Relaxed structures: BiAlO3

The outermost plane of Bi on both faces of a (100) film of BiAlO3 was replaced by Sc, Y or La. The film has 30 atoms in its cell. They relaxed, at the in-plane lattice that an earlier step gave it.

A (100) film of BiAlO3, about 8 Å thick (on the ordered crystal's own axes), relaxed in PBEsol (GPAW):
30
Lattice="7.5452 0 0 0 5.3245 0 0 0 20.7173" pbc="T T F"
O 3.907 4.242 6.637
O 7.411 4.242 6.637
Bi 1.886 5.199 7.003
O 5.659 2.3 7.546
Bi 5.659 0.036 7.744
O 1.886 3.144 7.73
Al 3.87 2.83 7.794
Al 7.448 2.83 7.794
O 0.345 1.132 8.585
O 3.428 1.132 8.585
O 4.002 3.771 9.357
O 7.316 3.771 9.357
Bi 1.886 2.608 10.029
O 5.659 0.366 10.172
Al 0 0 10.359
Al 3.773 0 10.359
O 1.886 4.959 10.545
Bi 5.659 2.717 10.688
O 0.23 1.553 11.36
O 3.543 1.553 11.36
O 4.117 4.193 12.133
O 7.2 4.193 12.133
Al 0.097 2.495 12.924
Al 3.675 2.495 12.924
O 5.659 2.181 12.987
Bi 1.886 5.289 12.973
O 1.886 3.024 13.172
Bi 5.659 0.125 13.714
O 0.134 1.083 14.08
O 3.638 1.083 14.08

A (100) film of BiAlO3, about 8 Å thick (on the ordered crystal's own axes), with Sc for the outermost Bi, relaxed in PBEsol (GPAW):
30
Lattice="7.5452 0 0 0 5.3245 0 0 0 20.4289" pbc="T T F"
O 0.045 4.439 6.639
O 3.728 4.439 6.639
O 5.659 2.378 7.326
Sc 1.886 5.082 7.414
Bi 5.659 0.106 7.589
Al 3.832 2.883 7.628
Al 7.486 2.883 7.628
O 1.886 3.05 7.596
O 0.356 1.156 8.458
O 3.416 1.156 8.458
O 3.981 3.786 9.209
O 7.337 3.786 9.209
Bi 1.886 2.517 9.874
O 5.659 0.323 10.119
Al 0 0 10.214
Al 3.773 0 10.214
O 1.886 5.002 10.31
Bi 5.659 2.807 10.555
O 0.209 1.539 11.22
O 3.564 1.539 11.22
O 4.129 4.169 11.971
O 7.189 4.169 11.971
O 5.659 2.274 12.833
Al 0.06 2.441 12.801
Al 3.713 2.441 12.801
Bi 1.886 5.218 12.84
Sc 5.659 0.243 13.015
O 1.886 2.946 13.103
O 3.817 0.885 13.79
O 7.501 0.885 13.79

A (100) film of BiAlO3, about 8 Å thick (on the ordered crystal's own axes), with Y for the outermost Bi, relaxed in PBEsol (GPAW):
30
Lattice="7.5452 0 0 0 5.3245 0 0 0 20.4289" pbc="T T F"
O 3.83 4.401 6.595
O 7.488 4.401 6.595
O 5.659 2.324 7.218
Bi 5.659 0.031 7.518
O 1.886 2.925 7.523
Y 1.886 5.161 7.53
Al 3.884 2.853 7.601
Al 7.434 2.853 7.601
O 0.237 1.206 8.537
O 3.536 1.206 8.537
O 4.048 3.814 9.161
O 7.27 3.814 9.161
Bi 1.886 2.536 9.87
O 1.886 5.023 10.004
Al 0 0 10.214
Al 3.773 0 10.214
O 5.659 0.301 10.425
Bi 5.659 2.789 10.559
O 0.275 1.511 11.268
O 3.497 1.511 11.268
O 4.009 4.118 11.892
O 7.308 4.118 11.892
Al 0.111 2.471 12.828
Al 3.661 2.471 12.828
Y 5.659 0.164 12.899
O 5.659 2.399 12.905
Bi 1.886 5.294 12.911
O 1.886 3 13.21
O 0.057 0.923 13.834
O 3.716 0.923 13.834

A (100) film of BiAlO3, about 8 Å thick (on the ordered crystal's own axes), with La for the outermost Bi, relaxed in PBEsol (GPAW):
30
Lattice="7.5452 0 0 0 5.3245 0 0 0 20.4289" pbc="T T F"
O 3.897 4.305 6.541
O 7.42 4.305 6.541
O 5.659 2.25 7.192
La 1.886 5.256 7.288
O 1.886 2.779 7.457
Al 3.911 2.805 7.602
Al 7.407 2.805 7.602
Bi 5.659 5.319 7.575
O 0.153 1.181 8.572
O 3.62 1.181 8.572
O 4.031 3.787 9.15
O 7.287 3.787 9.15
Bi 1.886 2.609 9.864
O 1.886 5.02 10.049
Al 0 0 10.214
Al 3.773 0 10.214
O 5.659 0.304 10.38
Bi 5.659 2.716 10.565
O 0.258 1.537 11.279
O 3.514 1.537 11.279
O 3.925 4.144 11.857
O 7.393 4.144 11.857
Al 0.138 2.52 12.827
Al 3.634 2.52 12.827
Bi 1.886 0.006 12.854
O 5.659 2.546 12.972
La 5.659 0.069 13.141
O 1.886 3.075 13.237
O 0.125 1.02 13.888
O 3.648 1.02 13.888
